Relaxed structures: Hf2TiS6

One point defect at a time was put into Hf2TiS6: S vacancy (site 2 of 3); Hf-on-Ti antisite; Ti-on-Hf antisite. The perfect cell has 36 atoms. Its lattice was held, and the atoms relaxed.

A neutral S vacancy (site 2 of 3) in Hf2TiS6 (P-3m1), 36-atom cell, spin-polarized, relaxed in PBE+D3(BJ) (VASP):
{"group": "P3m1", "cell": {"a": 7.06, "c": 17.022}, "sites": [["Hf", "1b", "1/3", "2/3", 0.3291], ["Hf", "1b", "1/3", "2/3", 0.6685], ["Hf", "3d", 0.3332, 0.1666, 0.6698], ["Hf", "3d", 0.3335, 0.1668, 0.3303], ["S", "1a", 0, 0, 0.4175], ["S", "1a", 0, 0, 0.7571], ["S", "1c", "2/3", "1/3", 0.2433], ["S", "1c", "2/3", "1/3", 0.5826], ["S", "1c", "2/3", "1/3", 0.9057], ["S", "3d", 0.0011, 0.5006, 0.417], ["S", "3d", 0.0015, 0.5008, 0.7566], ["S", "3d", 0.1611, 0.3222, 0.9297], ["S", "3d", 0.1661, 0.3321, 0.2425], ["S", "3d", 0.1663, 0.3326, 0.5822], ["S", "3d", 0.5032, 0.0064, 0.0816], ["Ti", "1b", "1/3", "2/3", 0.0061], ["Ti", "3d", 0.3743, 0.1871, 0.9939]]}

A neutral Hf-on-Ti antisite in Hf2TiS6 (P-3m1), 36-atom cell, relaxed in PBE+D3(BJ) (VASP):
{"group": "P-3m1", "cell": {"a": 7.06, "c": 17.022}, "sites": [["Hf", "1a", 0, 0, 0], ["Hf", "2c", 0, 0, 0.3305], ["Hf", "6i", 0, 0.5, 0.6691], ["S", "2d", "1/3", "2/3", 0.244], ["S", "2d", "1/3", "2/3", 0.5819], ["S", "2d", "1/3", "2/3", 0.9199], ["S", "6i", 0.1665, 0.3329, 0.4179], ["S", "6i", 0.1669, 0.3338, 0.7565], ["S", "6i", 0.172, 0.344, 0.082], ["Ti", "3e", 0, 0.5, 0]]}

A neutral Ti-on-Hf antisite in Hf2TiS6 (P-3m1), 36-atom cell, relaxed in PBE+D3(BJ) (VASP):
{"group": "P3m1", "cell": {"a": 7.06, "c": 17.022}, "sites": [["Hf", "1a", 0, 0, 0.6696], ["Hf", "3d", 0, 0.5, 0.6692], ["Hf", "3d", 0.0002, 0.5001, 0.3299], ["S", "1b", "1/3", "2/3", 0.2427], ["S", "1b", "1/3", "2/3", 0.5817], ["S", "1b", "1/3", "2/3", 0.9213], ["S", "1c", "2/3", "1/3", 0.0811], ["S", "1c", "2/3", "1/3", 0.4169], ["S", "1c", "2/3", "1/3", 0.7565], ["S", "3d", 0.1614, 0.3228, 0.4146], ["S", "3d", 0.1664, 0.3328, 0.0806], ["S", "3d", 0.1669, 0.3337, 0.7566], ["S", "3d", 0.3231, 0.1615, 0.2449], ["S", "3d", 0.3329, 0.1665, 0.5821], ["S", "3d", 0.3337, 0.1669, 0.9211], ["Ti", "1a", 0, 0, 0.0007], ["Ti", "1a", 0, 0, 0.3293], ["Ti", "3d", 0.5001, 0.0001, 0.001]]}
